Relaxed structures: Pb3CdTe4

In Pb3CdTe4, every Cd atom was replaced by Ca, Sn or Hg. Each began in the structure of Pb3CdTe4, and the atoms and the lattice relaxed within its symmetry.

Pb3CdTe4 (Cmmm), relaxed in BEEF-vdW (VASP):
{"group": "Cmmm", "cell": {"a": 9.22, "b": 13.061, "c": 4.623}, "sites": [["Cd", "2d", 0, 0, 0.5], ["Pb", "2c", 0, 0.5, 0.5], ["Pb", "4e", 0.25, 0.25, 0], ["Te", "4g", 0.2359, 0, 0], ["Te", "4j", 0, 0.2433, 0.5]]}

Pb3CaTe4 (Cmmm), relaxed in BEEF-vdW (VASP):
{"group": "Cmmm", "cell": {"a": 9.344, "b": 13.211, "c": 4.662}, "sites": [["Ca", "2d", 0, 0, 0.5], ["Pb", "2c", 0, 0.5, 0.5], ["Pb", "4e", 0.25, 0.25, 0], ["Te", "4g", 0.2435, 0, 0], ["Te", "4j", 0, 0.2467, 0.5]]}

Pb3CaTe4 (Cmmm), relaxed in r2SCAN (our DFT code):
{"group": "Cmmm", "cell": {"a": 9.211, "b": 13.021, "c": 4.595}, "sites": [["Ca", "2d", 0, 0, 0.5], ["Pb", "2c", 0, 0.5, 0.5], ["Pb", "4e", 0.25, 0.25, 0], ["Te", "4g", 0.2445, 0, 0], ["Te", "4j", 0, 0.2472, 0.5]]}

Pb3SnTe4 (Cmmm), relaxed in PBEsol (our DFT code):
{"group": "Cmmm", "cell": {"a": 9.064, "b": 12.82, "c": 4.528}, "sites": [["Pb", "2c", 0, 0.5, 0.5], ["Pb", "4e", 0.25, 0.25, 0], ["Sn", "2d", 0, 0, 0.5], ["Te", "4g", 0.2446, 0, 0], ["Te", "4j", 0, 0.2472, 0.5]]}

Pb3SnTe4 (Cmmm), relaxed in BEEF-vdW (VASP):
{"group": "Cmmm", "cell": {"a": 9.337, "b": 13.21, "c": 4.667}, "sites": [["Pb", "2c", 0, 0.5, 0.5], ["Pb", "4e", 0.25, 0.25, 0], ["Sn", "2d", 0, 0, 0.5], ["Te", "4g", 0.2453, 0, 0], ["Te", "4j", 0, 0.2476, 0.5]]}

Pb3HgTe4 (Cmmm), unstable to distortion according to a learned potential, relaxed in BEEF-vdW (VASP):
{"group": "Cmmm", "cell": {"a": 9.207, "b": 13.142, "c": 4.644}, "sites": [["Hg", "2d", 0, 0, 0.5], ["Pb", "2c", 0, 0.5, 0.5], ["Pb", "4e", 0.25, 0.25, 0], ["Te", "4g", 0.24, 0, 0], ["Te", "4j", 0, 0.2478, 0.5]]}

Pb3HgTe4 (Cmmm), unstable to distortion according to a learned potential, relaxed in r2SCAN (our DFT code):
{"group": "Cmmm", "cell": {"a": 9.041, "b": 12.911, "c": 4.553}, "sites": [["Hg", "2d", 0, 0, 0.5], ["Pb", "2c", 0, 0.5, 0.5], ["Pb", "4e", 0.25, 0.25, 0], ["Te", "4g", 0.2372, 0, 0], ["Te", "4j", 0, 0.2471, 0.5]]}
